Relaxed structures: Pb2SnS3

Films of Pb2SnS3 were cut with (010) or (100) faces. Each has the bulk's composition, and bare surfaces. Indices refer to the conventional cell of the ordered crystal (Imm2). On the cubic axes of the simpler crystal in which Sn and Pb aren't told apart, (010) is of the type {100} and (100) is of the type {110}. The in-plane lattice was held at the bulk's, and all atoms relaxed.

Pb2SnS3 (Imm2), relaxed in HSE06:
{"group": "Imm2", "cell": {"a": 4.168, "b": 17.765, "c": 4.246}, "sites": [["Pb", "4d", 0, 0.3331, 0.9714], ["S", "2b", 0, 0.5, 0.897], ["S", "4d", 0, 0.1651, 0.9558], ["Sn", "2a", 0, 0, 0.9822]]}

Pb2SnS3 (Imm2), relaxed in PBEsol:
{"group": "Imm2", "cell": {"a": 4.135, "b": 17.557, "c": 4.15}, "sites": [["Pb", "4d", 0, 0.3335, 0.0383], ["S", "2b", 0, 0.5, 0.0702], ["S", "4d", 0, 0.1636, 0.0448], ["Sn", "2a", 0, 0, 0.03]]}

Pb2SnS3 (Imm2), relaxed in r2SCAN:
{"group": "Imm2", "cell": {"a": 4.171, "b": 17.772, "c": 4.254}, "sites": [["Pb", "4d", 0, 0.3331, 0.0275], ["S", "2b", 0, 0.5, 0.1064], ["S", "4d", 0, 0.165, 0.0431], ["Sn", "2a", 0, 0, 0.0189]]}

The (010) surface of Pb2SnS3 (Imm2), 8.8 Å film, relaxed in HSE06:
6
Lattice="4.1677 0 0 0 4.2461 0 0 0 18.8454" pbc="T T F"
S 2.084 1.801 6.62
Pb 0 4.206 6.578
Sn 2.084 1.984 9.423
S 0 3.977 9.423
S 2.084 1.801 12.225
Pb 0 4.206 12.268

The (010) surface of Pb2SnS3 (Imm2), 8.8 Å film, relaxed in PBEsol:
6
Lattice="4.1347 0 0 0 4.1504 0 0 0 18.8454" pbc="T T F"
S 2.067 1.828 6.645
Pb 0 4.037 6.596
Sn 2.067 1.906 9.423
S 0 3.936 9.423
S 2.067 1.828 12.201
Pb 0 4.037 12.249

The (010) surface of Pb2SnS3 (Imm2), 8.8 Å film, relaxed in r2SCAN:
6
Lattice="4.1703 0 0 0 4.2547 0 0 0 18.8454" pbc="T T F"
S 2.085 1.81 6.625
Pb 0 4.211 6.571
Sn 2.085 2.002 9.423
S 0 3.968 9.423
S 2.085 1.81 12.221
Pb 0 4.211 12.275

The (100) surface of Pb2SnS3 (Imm2), 8.3 Å film, relaxed in HSE06:
24
Lattice="4.2461 0 0 0 17.7647 0 0 0 19.2031" pbc="T T F"
Pb 1.935 2.895 6.416
Sn 1.935 8.751 6.369
Pb 1.935 14.607 6.416
S 1.935 5.831 6.601
S 1.935 11.671 6.601
S 1.935 17.633 6.673
S 4.058 8.751 7.997
S 4.058 2.808 8.131
S 4.058 14.694 8.131
Pb 4.058 5.832 8.338
Pb 4.058 11.67 8.338
Sn 4.058 17.633 8.286
Pb 1.935 2.788 10.865
Sn 1.935 8.751 10.917
Pb 1.935 14.714 10.865
S 1.935 5.812 11.072
S 1.935 11.69 11.072
S 1.935 17.633 11.206
S 4.058 8.751 12.53
S 4.058 2.789 12.602
S 4.058 14.713 12.602
Pb 4.058 5.724 12.787
Pb 4.058 11.778 12.787
Sn 4.058 17.633 12.834

The (100) surface of Pb2SnS3 (Imm2), 8.3 Å film, relaxed in PBEsol:
24
Lattice="4.1504 0 0 0 17.5573 0 0 0 19.2031" pbc="T T F"
Pb 1.891 2.839 6.526
Pb 1.891 14.458 6.526
S 1.891 5.766 6.592
Sn 1.891 8.649 6.561
S 1.891 11.532 6.592
S 1.891 17.427 6.675
S 3.966 2.761 8.299
S 3.966 8.649 8.262
S 3.966 14.537 8.299
Pb 3.966 5.734 8.385
Pb 3.966 11.564 8.385
Sn 3.966 17.427 8.358
Pb 1.891 2.785 10.818
Sn 1.891 8.649 10.845
Pb 1.891 14.512 10.818
S 1.891 5.758 10.904
S 1.891 11.539 10.904
S 1.891 17.427 10.941
S 3.966 8.649 12.528
S 3.966 2.753 12.611
S 3.966 14.544 12.611
Sn 3.966 17.427 12.642
Pb 3.966 5.679 12.677
Pb 3.966 11.618 12.677

The (100) surface of Pb2SnS3 (Imm2), 8.3 Å film, relaxed in r2SCAN:
24
Lattice="4.2547 0 0 0 17.771 0 0 0 19.2031" pbc="T T F"
Pb 1.938 2.904 6.414
Sn 1.938 8.754 6.359
Pb 1.938 14.604 6.414
S 1.938 5.835 6.632
S 1.938 11.673 6.632
S 1.938 17.639 6.709
S 4.066 8.754 7.987
S 4.066 2.81 8.136
S 4.066 14.698 8.136
Sn 4.066 17.639 8.319
Pb 4.066 5.84 8.377
Pb 4.066 11.668 8.377
Pb 1.938 2.783 10.826
Pb 1.938 14.725 10.826
Sn 1.938 8.754 10.884
S 1.938 5.812 11.067
S 1.938 11.695 11.067
S 1.938 17.639 11.216
S 4.066 8.754 12.494
S 4.066 2.788 12.572
S 4.066 14.72 12.572
Pb 4.066 5.719 12.789
Pb 4.066 11.789 12.789
Sn 4.066 17.639 12.844
